Computed properties of Cs2As2P (Fmmm)

This crystal was derived from Cs2As3 (Fmmm) by replacing 33.3% of the As by P in an ordered pattern.

We optimised the atoms and lattice with plane-wave HSE06 in VASP, keeping the symmetry. We then ran G0W0@r2SCAN (VASP) on the result. For comparison we relaxed it with r2SCAN (VASP) and the machine-learned potential PET-OMat-S.

Computing times, on virtual CPUs of a shared Intel Xeon server
Method | k-points | One run
HSE06 (VASP) | 3×3×3 | not given
r2SCAN (VASP) | 4×4×4 | not given
rSCAN (GPAW) | 4×4×4 | 6.4 min on 2 CPUs
PBE0 (VASP) | 2×2×2 | not given
G0W0@r2SCAN (VASP) | 2×2×2 | not given
evGW0@r2SCAN (VASP) | 2×2×2 | not given
PET-OMat-S | n/a | under 1 s on 1 CPU
One run is the wall time to compute the 10-atom cell from scratch, at fixed geometry with those k-points, plus any analysis of its bands, orbitals and charges, which differs between methods. Semilocal runs correct the energies, forces and stresses of HSE06 (VASP) for a coarse k-mesh, and a single run's time leaves them out.

The G0W0@r2SCAN gap is rough, as its basis and k-mesh aren't fully converged. The formation energy's elemental references include orthorhombic P. The HSE06 k-mesh is coarse, which can put its gap about 0.05 eV off.

Orthorhombic, Fmmm (No. 69), with a = 9.646 Å, b = 10.422 Å, c = 15.835 Å
P 8i (0, 0, 0.3541)
As 16n (0.296, 0, 0.0752)
Cs 8f (1/4, 1/4, 1/4), 8h (0, 0.2275, 0)

Property | Method and value
Band gap (eV) | HSE06 gives 1.13, G0W0@r2SCAN gives 1.73, r2SCAN gives 0.77
Formation energy (eV/atom) | HSE06 gives −0.491, r2SCAN gives −0.580, PET-OMat-S gives −0.451
Volume per atom (Å³) | HSE06 gives 39.80, r2SCAN gives 39.35, PET-OMat-S gives 41.03
Bulk modulus (GPa) | PET-OMat-S gives 13
Harmonic-mean electron mass (m_e) | r2SCAN gives 0.579
Harmonic-mean hole mass (m_e) | r2SCAN gives 0.68

In HSE06 the gap is direct. The self-consistent evGW0@r2SCAN in the program VASP gives a band gap of 1.78 eV. Local-orbital PBEsol+D3(BJ) in the program SIESTA disagrees on the volume per atom, giving 34.90 Å³.

At 0 K, PBEsol in the program GPAW finds it unstable, with imaginary vibration at the zone centre (down to 43i cm⁻¹).